Relaxed structures: TlNbOBr4

Hydrostatic pressure was applied to TlNbOBr4. The atoms and the lattice relaxed at each pressure.

TlNbOBr4 (C2), at 1 GPa, relaxed in r2SCAN+rVV10 (our DFT code):
{"group": "C2", "cell": {"a": 12.75, "b": 3.944, "c": 7.574, "beta": 107.86}, "sites": [["Br", "4c", 0.1452, 0.4875, 0.3351], ["Br", "4c", 0.1502, 0.4879, 0.8123], ["Nb", "2b", 0, 0.5499, 0.5], ["O", "2b", 0, 0.9992, 0.5], ["Tl", "2a", 0, 0.997, 0]]}

TlNbOBr4 (C2), at 1 GPa, relaxed in rVV10 (our DFT code):
{"group": "C2", "cell": {"a": 12.774, "b": 3.973, "c": 7.666, "beta": 108.07}, "sites": [["Br", "4c", 0.1473, 0.4883, 0.3359], ["Br", "4c", 0.1523, 0.4883, 0.8138], ["Nb", "2b", 0, 0.5472, 0.5], ["O", "2b", 0, 0.0003, 0.5], ["Tl", "2a", 0, 0.9964, 0]]}

TlNbOBr4 (C2), at 1 GPa, relaxed in rev-vdW-DF2 (CP2K):
{"group": "C2", "cell": {"a": 12.79, "b": 3.951, "c": 7.657, "beta": 107.96}, "sites": [["Br", "4c", 0.1466, 0.4884, 0.3371], ["Br", "4c", 0.1511, 0.4883, 0.812], ["Nb", "2b", 0, 0.5458, 0.5], ["O", "2b", 0, 0.0011, 0.5], ["Tl", "2a", 0, 0.9968, 0]]}

TlNbOBr4 (C2), at 2 GPa, relaxed in r2SCAN+rVV10 (our DFT code):
{"group": "C2", "cell": {"a": 12.534, "b": 3.924, "c": 7.505, "beta": 107.98}, "sites": [["Br", "4c", 0.1475, 0.4879, 0.3343], ["Br", "4c", 0.1525, 0.488, 0.8152], ["Nb", "2b", 0, 0.5479, 0.5], ["O", "2b", 0, 0.0008, 0.5], ["Tl", "2a", 0, 0.9966, 0]]}

TlNbOBr4 (C2), at 2 GPa, relaxed in rVV10 (our DFT code):
{"group": "C2", "cell": {"a": 12.574, "b": 3.953, "c": 7.593, "beta": 108.14}, "sites": [["Br", "4c", 0.1493, 0.4887, 0.3349], ["Br", "4c", 0.1543, 0.4883, 0.8167], ["Nb", "2b", 0, 0.5451, 0.5], ["O", "2b", 0, 0.0017, 0.5], ["Tl", "2a", 0, 0.9962, 0]]}

TlNbOBr4 (C2), at 2 GPa, relaxed in rev-vdW-DF2 (CP2K):
{"group": "C2", "cell": {"a": 12.576, "b": 3.93, "c": 7.584, "beta": 108.08}, "sites": [["Br", "4c", 0.1488, 0.4889, 0.3362], ["Br", "4c", 0.1533, 0.4884, 0.8149], ["Nb", "2b", 0, 0.5436, 0.5], ["O", "2b", 0, 0.0026, 0.5], ["Tl", "2a", 0, 0.9964, 0]]}

TlNbOBr4 (C2), at 3 GPa, relaxed in r2SCAN+rVV10 (our DFT code):
{"group": "C2", "cell": {"a": 12.367, "b": 3.906, "c": 7.446, "beta": 108.05}, "sites": [["Br", "4c", 0.1493, 0.4882, 0.3337], ["Br", "4c", 0.1541, 0.4881, 0.8177], ["Nb", "2b", 0, 0.5461, 0.5], ["O", "2b", 0, 0.002, 0.5], ["Tl", "2a", 0, 0.9964, 0]]}

TlNbOBr4 (C2), at 3 GPa, relaxed in rVV10 (our DFT code):
{"group": "C2", "cell": {"a": 12.418, "b": 3.936, "c": 7.531, "beta": 108.18}, "sites": [["Br", "4c", 0.151, 0.489, 0.3343], ["Br", "4c", 0.1557, 0.4885, 0.819], ["Nb", "2b", 0, 0.5431, 0.5], ["O", "2b", 0, 0.0028, 0.5], ["Tl", "2a", 0, 0.9959, 0]]}

TlNbOBr4 (C2), at 3 GPa, relaxed in rev-vdW-DF2 (CP2K):
{"group": "C2", "cell": {"a": 12.407, "b": 3.913, "c": 7.52, "beta": 108.1}, "sites": [["Br", "4c", 0.1505, 0.4892, 0.3352], ["Br", "4c", 0.1549, 0.4885, 0.8173], ["Nb", "2b", 0, 0.5416, 0.5], ["O", "2b", 0, 0.0037, 0.5], ["Tl", "2a", 0, 0.9962, 0]]}

TlNbOBr4 (C2), at 4 GPa, relaxed in r2SCAN+rVV10 (our DFT code):
{"group": "C2", "cell": {"a": 12.227, "b": 3.891, "c": 7.393, "beta": 108.08}, "sites": [["Br", "4c", 0.1508, 0.4885, 0.3331], ["Br", "4c", 0.1553, 0.4881, 0.8197], ["Nb", "2b", 0, 0.5445, 0.5], ["O", "2b", 0, 0.0031, 0.5], ["Tl", "2a", 0, 0.9962, 0]]}

TlNbOBr4 (C2), at 4 GPa, relaxed in rVV10 (our DFT code):
{"group": "C2", "cell": {"a": 12.285, "b": 3.921, "c": 7.474, "beta": 108.19}, "sites": [["Br", "4c", 0.1524, 0.4894, 0.3337], ["Br", "4c", 0.1568, 0.4886, 0.821], ["Nb", "2b", 0, 0.5415, 0.5], ["O", "2b", 0, 0.0038, 0.5], ["Tl", "2a", 0, 0.9958, 0]]}

TlNbOBr4 (C2), at 4 GPa, relaxed in rev-vdW-DF2 (CP2K):
{"group": "C2", "cell": {"a": 12.266, "b": 3.898, "c": 7.465, "beta": 108.15}, "sites": [["Br", "4c", 0.152, 0.4896, 0.3347], ["Br", "4c", 0.1561, 0.4887, 0.8195], ["Nb", "2b", 0, 0.5398, 0.5], ["O", "2b", 0, 0.0045, 0.5], ["Tl", "2a", 0, 0.996, 0]]}
